Computed properties of Ba4SnPbO8 (P2/m)

This crystal was derived from Sr2PbO4 (Pbam) by replacing Sr by Ba, then replacing 50% of the Pb by Sn in an ordered pattern.

Structure relaxed by PBE in the program VASP. Also run on that structure: the hybrid HSE06@PBE (GPAW) and r2SCAN (VASP). Relaxed separately: the machine-learned potential MACE-MPA-0.

Computing times, on virtual CPUs of a shared server
Method | k-points | One run
PBE (VASP) | 4×2×7 | not given
r2SCAN (VASP) | 4×2×7 | not given
HSE06@PBE (GPAW) | 2×1×4 | 3.3 min on 4 CPUs
MACE-MPA-0 | n/a | under 1 s on 1 CPU
One run is the wall time to compute the 14-atom cell from scratch, at fixed geometry with those k-points, plus any analysis of its bands, orbitals and charges, which differs between methods.

Spin-orbit coupling is left out of the properties listed below, though the crystal holds Pb. In PBE, the valence edge lies off the points of symmetry and was only roughly located, which at times puts the hole mass 10% or more off.

Band gap (eV): PBE gives 1.35, HSE06@PBE gives 2.64, r2SCAN gives 1.64
Formation energy (eV/atom): PBE gives −2.112, MACE-MPA-0 gives −2.204
Volume per atom (Å³): PBE gives 17.86, MACE-MPA-0 gives 18.15
Mean static permittivity: PBE gives 19.9
Bulk modulus (GPa): PBE gives 84, MACE-MPA-0 gives 79
Harmonic-mean electron mass (m_e): PBE gives 0.496, r2SCAN gives 0.537
Harmonic-mean hole mass (m_e): PBE gives 1.76, r2SCAN gives 1.75

In PBE the gap is indirect; the valence edge is mainly O p.

At 0 K, PBE finds no imaginary vibration at the zone centre, though MACE-MPA-0 finds a vibration that is very soft or unstable. Its PBE energy of mixing from Ba2PbO4 and Ba2SnO4 in the Pbam structure is +3 meV/atom.

Monoclinic, P2/m (No. 10), with a = 6.531 Å, b = 3.573 Å, c = 10.715 Å, β = 90.3°
O 2m (0.126, 0, 0.8131), 2m (0.376, 0, 0.3239), 2n (0.299, 1/2, 0.5499), 2n (0.214, 1/2, 0.0524)
Ba 2n (0.568, 1/2, 0.1818), 2n (0.070, 1/2, 0.3255)
Sn 1g (1/2, 0, 1/2)
Pb 1a (0, 0, 0)

Ba has 7 O at 2.65 to 3.08 Å; Sn has 6 O at 2.05 to 2.28 Å; Pb has 6 O at 2.17 to 2.34 Å.